Relaxed structures: NaNbN2

In NaNbN2, a fraction x of the Na atoms was replaced by Li. Every composition used one cell of 16 atoms with 4 of these sites, and the atoms and the lattice relaxed.

NaLiNb2N4 (P2/m), relaxed in PBEsol (VASP):
{"group": "P2/m", "cell": {"a": 5.354, "b": 3.09, "c": 5.66, "beta": 108.53}, "sites": [["Li", "1f", 0, 0.5, 0.5], ["N", "2m", 0.2624, 0, 0.7938], ["N", "2n", 0.2332, 0.5, 0.2023], ["Na", "1g", 0.5, 0, 0.5], ["Nb", "1a", 0, 0, 0], ["Nb", "1e", 0.5, 0.5, 0]]}

NaLiNb2N4 (P2/m), relaxed in SCAN (GPAW):
{"group": "P2/m", "cell": {"a": 5.374, "b": 3.101, "c": 5.675, "beta": 108.58}, "sites": [["Li", "1f", 0, 0.5, 0.5], ["N", "2m", 0.263, 0, 0.7952], ["N", "2n", 0.2329, 0.5, 0.2007], ["Na", "1g", 0.5, 0, 0.5], ["Nb", "1a", 0, 0, 0], ["Nb", "1e", 0.5, 0.5, 0]]}

LiNbN2 (R-3m), relaxed in PBEsol (VASP):
{"group": "R-3m", "cell": {"a": 3.066, "c": 15.021}, "sites": [["Li", "3b", 0, 0, 0.5], ["N", "6c", 0, 0, 0.2597], ["Nb", "3a", 0, 0, 0]]}

LiNbN2 (R-3m), relaxed in SCAN (GPAW):
{"group": "R-3m", "cell": {"a": 3.079, "c": 15.148}, "sites": [["Li", "3b", 0, 0, 0.5], ["N", "6c", 0, 0, 0.2608], ["Nb", "3a", 0, 0, 0]]}
